Tetragonal Hf2MoCo6Al3 from first principles

Hf2MoCo6Al3 was derived from Ti2MoCo6Al3 (P4/mmm; itself made from TiCo2Al by substitution) by replacing Ti by Hf.

Method
The geometry is from PBEsol (VASP, 450 eV cutoff) under symmetry constraints. Single-point runs followed with r2SCAN (GPAW) and mBEEF (VASP). Values from the machine-learned potential MACE-MPA-0 follow a separate relaxation.

Computing times, on virtual CPUs of a shared Intel Xeon server
Method | k-points | One run
PBEsol (VASP) | 12×12×2 | not given
r2SCAN (GPAW) | 12×12×2 | 16 min on 8 CPUs
mBEEF (VASP) | 12×12×2 | not given
MACE-MPA-0 | n/a | under 1 s on 1 CPU
PBEsol+DMFT (w2dynamics) | 12×12×2 | not given
One run is the wall time to compute the 12-atom cell from scratch, at fixed geometry with those k-points, plus any analysis of its bands, orbitals and charges, which differs between methods. DMFT's k-points and times are for primitive cells, which can have fewer atoms, and one run covers its bands and all the iterations of its loop.

mBEEF is a meta-GGA that was fitted to molecules, solids and adsorption together. The density of states is a broadened average over interpolated bands, and can be 20% or more from the value at the Fermi level itself. The spins were started parallel, and another order may lie lower.

Structure
The crystal is tetragonal (P4/mmm). Its primitive cell in POSCAR format:
Hf2MoCo6Al3
1.0
2.9841 0 0
0 2.9841 0
0 0 17.4783
Al Hf Co Mo
3 2 6 1
Direct
0 0 0.6631
0 0 0
0 0 0.3369
0 0 0.8323
0 0 0.1677
0.5 0.5 0.7439
0.5 0.5 0.9211
0.5 0.5 0.0789
0.5 0.5 0.2561
0.5 0.5 0.417
0.5 0.5 0.583
0 0 0.5

Stability
At 0 K, MACE-MPA-0 finds no imaginary vibration in a supercell of 48 atoms.

Properties
Formation energy (eV/atom): PBEsol gives −0.385, MACE-MPA-0 gives −0.374
Spin moment per atom (μB): PBEsol gives 0.36, r2SCAN gives 0.46, mBEEF gives 0.46
Volume per atom (Å³): PBEsol gives 12.97, MACE-MPA-0 gives 13.27
Bulk modulus (GPa): MACE-MPA-0 gives 189
Density of states within 0.4 eV of E_F (states/eV per atom): PBEsol gives 0.69, r2SCAN gives 0.33, mBEEF gives 0.36

It has no band gap in PBEsol, and the states at the Fermi level are mainly Co d. In Quantum ESPRESSO, PBEsol converged to another spin state. Dynamical mean-field theory (PBEsol+DMFT in w2dynamics; U = 7.3 eV and J = 0.88 eV on Co d; U = 3.2 eV and J = 0.53 eV on Mo d) describes the paramagnet at 600 K. Such results depend on U and J. The paramagnet is a Fermi liquid. It has a mass enhancement of 1.7 and no large unscreened d moment.